Relaxed structures: HfTiS4

In HfTiS4, every Ti atom was replaced by Zr or Sn. Each began in the structure of HfTiS4, and the atoms and the lattice relaxed within its symmetry.

HfTiS4 (P-3m1), relaxed in PBE+D3(BJ) (VASP):
{"group": "P-3m1", "cell": {"a": 3.493, "c": 11.272}, "sites": [["Hf", "1b", 0, 0, 0.5], ["S", "2d", "1/3", "2/3", 0.1217], ["S", "2d", "1/3", "2/3", 0.6332], ["Ti", "1a", 0, 0, 0]]}

HfSnS4 (P-3m1), relaxed in LDA (SIESTA):
{"group": "P-3m1", "cell": {"a": 3.607, "c": 11.336}, "sites": [["Hf", "1b", 0, 0, 0.5], ["S", "2d", "1/3", "2/3", 0.1326], ["S", "2d", "1/3", "2/3", 0.6257], ["Sn", "1a", 0, 0, 0]]}

HfZrS4 (P-3m1), held on the lattice of HfTiS4, relaxed in PBE+D3(BJ) (VASP):
{"group": "P-3m1", "cell": {"a": 3.493, "c": 11.272}, "sites": [["Hf", "1b", 0, 0, 0.5], ["S", "2d", "1/3", "2/3", 0.1346], ["S", "2d", "1/3", "2/3", 0.6325], ["Zr", "1a", 0, 0, 0]]}
